VW2MoSe8 (P-6m2)

This crystal was modelled from NbW2MoSe8 (P-6m2; itself made from WSe2 by substitution) by replacing Nb by V.

PBE+D3(BJ): plane-wave DFT (VASP), gave the structure
LDA: plane-wave DFT (GPAW), at the PBE+D3(BJ) geometry

Computing times, on virtual CPUs of a shared server
Method | k-points | One run
PBE+D3(BJ) (VASP) | 12×12×1 | not given
LDA (GPAW) | 12×12×1 | 3.4 min on 6 CPUs
One run is the wall time to compute the 12-atom cell from scratch, at fixed geometry with those k-points, plus any analysis of its bands, orbitals and charges, which differs between methods.

The density of states is a broadened average over interpolated bands, and can be 20% or more from the value at the Fermi level itself. The spins were started parallel, and another order may lie lower.

The crystal is hexagonal (P-6m2). Its primitive cell in fractional coordinates:
a, b, c = 3.283, 3.283, 25.306 Å; α, β, γ = 90°, 90°, 120°
Se 0 0 0.3148
Se 0.6667 0.3333 0.0631
Se 0 0 0.1816
Se 0.6667 0.3333 0.9369
Se 0 0 0.8184
Se 0.6667 0.3333 0.5661
Se 0 0 0.6852
Se 0.6667 0.3333 0.4339
V 0 0 0
Mo 0 0 0.5
W 0.6667 0.3333 0.2482
W 0.6667 0.3333 0.7518

Method | Formation energy (eV/atom) | Spin moment per atom (μB) | Volume per atom (Å³) | Density of states within 0.4 eV of E_F (states/eV per atom)
PBE+D3(BJ) | −0.620 | 0.07 | 19.68 | 0.17
LDA | n/a | 0.04 | n/a | 0.22

It has no band gap in PBE+D3(BJ), and the states at the Fermi level are mainly V d.